Relaxed structures: Ir2RhS8

In Ir2RhS8, every S atom was replaced by Se or Te. Each began in the structure of Ir2RhS8, and the atoms and the lattice relaxed within its symmetry.

Ir2RhS8 (P-1), relaxed in vdW-DF2 (SIESTA):
{"group": "P-1", "cell": {"a": 5.926, "b": 5.929, "c": 5.933, "alpha": 89.18, "beta": 89.69, "gamma": 89.47}, "sites": [["Ir", "1b", 0, 0, 0.5], ["Ir", "1c", 0, 0.5, 0], ["Rh", "1d", 0.5, 0, 0], ["S", "2i", 0.1055, 0.3898, 0.612], ["S", "2i", 0.1206, 0.1246, 0.1255], ["S", "2i", 0.3902, 0.8937, 0.606], ["S", "2i", 0.3913, 0.608, 0.105]]}

Ir2RhSe8 (P-1), relaxed in PBEsol (VASP):
{"group": "P-1", "cell": {"a": 5.947, "b": 5.948, "c": 5.957, "alpha": 90.67, "beta": 90.83, "gamma": 90.51}, "sites": [["Ir", "1c", 0, 0.5, 0], ["Ir", "1d", 0.5, 0, 0], ["Rh", "1b", 0, 0, 0.5], ["Se", "2i", 0.1221, 0.6209, 0.3858], ["Se", "2i", 0.1251, 0.1244, 0.125], ["Se", "2i", 0.3788, 0.6145, 0.8767], ["Se", "2i", 0.3867, 0.1231, 0.6203]]}

Ir2RhSe8 (P-1), relaxed in vdW-DF2 (SIESTA):
{"group": "P-1", "cell": {"a": 6.352, "b": 6.353, "c": 6.37, "alpha": 90.83, "beta": 90.95, "gamma": 90.61}, "sites": [["Ir", "1c", 0, 0.5, 0], ["Ir", "1d", 0.5, 0, 0], ["Rh", "1b", 0, 0, 0.5], ["Se", "2i", 0.1148, 0.6191, 0.3847], ["Se", "2i", 0.1242, 0.1239, 0.1217], ["Se", "2i", 0.3785, 0.6158, 0.8847], ["Se", "2i", 0.3871, 0.1153, 0.621]]}

Ir2RhTe8 (P-1), relaxed in PBEsol (VASP):
{"group": "P-1", "cell": {"a": 6.403, "b": 6.405, "c": 6.42, "alpha": 90.88, "beta": 91.03, "gamma": 90.77}, "sites": [["Ir", "1c", 0, 0.5, 0], ["Ir", "1d", 0.5, 0, 0], ["Rh", "1b", 0, 0, 0.5], ["Te", "2i", 0.1324, 0.631, 0.3767], ["Te", "2i", 0.1325, 0.1318, 0.133], ["Te", "2i", 0.3692, 0.623, 0.8666], ["Te", "2i", 0.377, 0.1331, 0.6306]]}

Ir2RhTe8 (P-1), relaxed in vdW-DF2 (SIESTA):
{"group": "P-1", "cell": {"a": 6.871, "b": 6.873, "c": 6.898, "alpha": 91.2, "beta": 91.01, "gamma": 90.88}, "sites": [["Ir", "1c", 0, 0.5, 0], ["Ir", "1d", 0.5, 0, 0], ["Rh", "1b", 0, 0, 0.5], ["Te", "2i", 0.1205, 0.3778, 0.6298], ["Te", "2i", 0.1297, 0.1305, 0.1283], ["Te", "2i", 0.3713, 0.8802, 0.6242], ["Te", "2i", 0.3762, 0.6302, 0.1206]]}
